Relaxed structures: Sr2CuO3

Films of Sr2CuO3 with (100) faces were cut to different thicknesses. Each has the bulk's composition, and bare surfaces. The in-plane lattice was held at the bulk's, and all atoms relaxed.

The (100) surface of Sr2CuO3 (Immm), 3.6 Å film, relaxed in PBE (VASP):
12
Lattice="12.7092 0 0 0 3.9758 0 0 0 14.7758" pbc="T T F"
Sr 2.33 0 6.178
Sr 10.38 0 6.178
O 0 0 6.5
Cu 0 1.988 7.062
O 1.922 1.988 7.329
O 10.788 1.988 7.329
O 4.433 0 7.447
O 8.276 0 7.447
Cu 6.355 0 7.713
O 6.355 1.988 8.276
Sr 4.025 1.988 8.598
Sr 8.684 1.988 8.598

The (100) surface of Sr2CuO3 (Immm), 5.3 Å film, relaxed in PBE (VASP):
18
Lattice="12.7092 0 0 0 3.9758 0 0 0 16.5515" pbc="T T F"
Cu 6.355 0 6.407
Sr 2.167 0 6.609
O 4.396 0 6.627
O 8.313 0 6.627
Sr 10.543 0 6.609
O 6.355 1.988 6.582
O 0 0 8.276
Cu 0 1.988 8.276
O 2.011 1.988 8.276
Sr 4.644 1.988 8.276
Sr 8.066 1.988 8.276
O 10.698 1.988 8.276
Sr 2.167 0 9.942
O 4.396 0 9.925
O 8.313 0 9.925
Sr 10.543 0 9.942
O 6.355 1.988 9.969
Cu 6.355 0 10.145

The (100) surface of Sr2CuO3 (Immm), 7.1 Å film, relaxed in PBE (VASP):
24
Lattice="12.7092 0 0 0 3.9758 0 0 0 18.3273" pbc="T T F"
Sr 2.188 0 6.464
Sr 10.521 0 6.464
Cu 6.355 0 6.763
O 6.355 1.988 6.916
O 4.435 0 6.972
O 8.274 0 6.972
O 0 0 7.774
Cu 0 1.988 7.808
O 1.99 1.988 7.836
O 10.719 1.988 7.836
Sr 4.538 1.988 8.404
Sr 8.172 1.988 8.404
Sr 1.817 0 9.924
Sr 10.892 0 9.924
O 4.365 0 10.492
Cu 6.355 0 10.519
O 8.344 0 10.492
O 6.355 1.988 10.554
O 0 0 11.411
O 1.92 1.988 11.355
O 10.79 1.988 11.355
Cu 0 1.988 11.564
Sr 4.167 1.988 11.864
Sr 8.542 1.988 11.864
